HfZr3Ti3In (P-6m2)

HfZr3Ti3In was derived from HfZr6In (P-6m2) by making a 1 + 1 superlattice of Zr and Ti (0001) planes.

We optimised the atoms and lattice with plane-wave r2SCAN in VASP, keeping the symmetry. We then ran the hybrid HSE06 (VASP) and LDA+SOC (GPAW) on the result. For comparison we relaxed it with PBEsol (VASP).

Computing times, on virtual CPUs of a shared Intel Xeon server
Method | k-points | One run
r2SCAN (VASP) | 7×7×7 | not given
r2SCAN (GPAW) | 7×7×7 | 2.6 min on 8 CPUs
PBEsol (VASP) | 7×7×7 | not given
LDA+SOC (GPAW) | 7×7×7 | 3.2 min on 2 CPUs
SCAN (GPAW) | 7×7×7 | 5.4 min on 4 CPUs
mBEEF (VASP) | 7×7×7 | not given
HSE06 (VASP) | 6×6×6 | not given
N12-SX (VASP) | 6×6×6 | not given
One run is the wall time to compute the 8-atom cell from scratch, at fixed geometry with those k-points, plus any analysis of its bands, orbitals and charges, which differs between methods. HSE06 (VASP) takes its exact exchange from every second k-point along each axis. N12-SX (VASP) takes its exact exchange from every second k-point along each axis.

HSE06 tends to make a metal's bands too wide and its moments too large, so a GGA is often nearer to measurement. The density of states is a broadened average over interpolated bands, and can be 20% or more from the value at the Fermi level itself.

The crystal is hexagonal (P-6m2). Its primitive cell in extended XYZ format, in Å:
8
Lattice="0 0 4.9318 6.2286 0 0 3.1143 5.3941 0" pbc="T T T"
Ti 6.229 5.375 0
Ti 7.769 2.707 0
Ti 4.688 2.707 0
Zr 3.114 3.59 2.466
Zr 4.666 0.902 2.466
Zr 1.562 0.902 2.466
In 6.229 3.596 2.466
Hf 0 0 0

At 0 K, the machine-learned potential PET-OMat-S finds no imaginary vibration in a supercell of 64 atoms.

Property | Method and value
Formation energy (eV/atom) | r2SCAN gives −0.021, PBEsol gives −0.020
Volume per atom (Å³) | r2SCAN gives 20.71, PBEsol gives 19.96
Density of states within 0.4 eV of E_F (states/eV per atom) | r2SCAN gives 1.02, HSE06 gives 0.62, PBEsol gives 1.16, LDA+SOC gives 1.25

It has no band gap in r2SCAN, and the states at the Fermi level are mainly Ti d and Zr d. It has none in HSE06 or N12-SX either.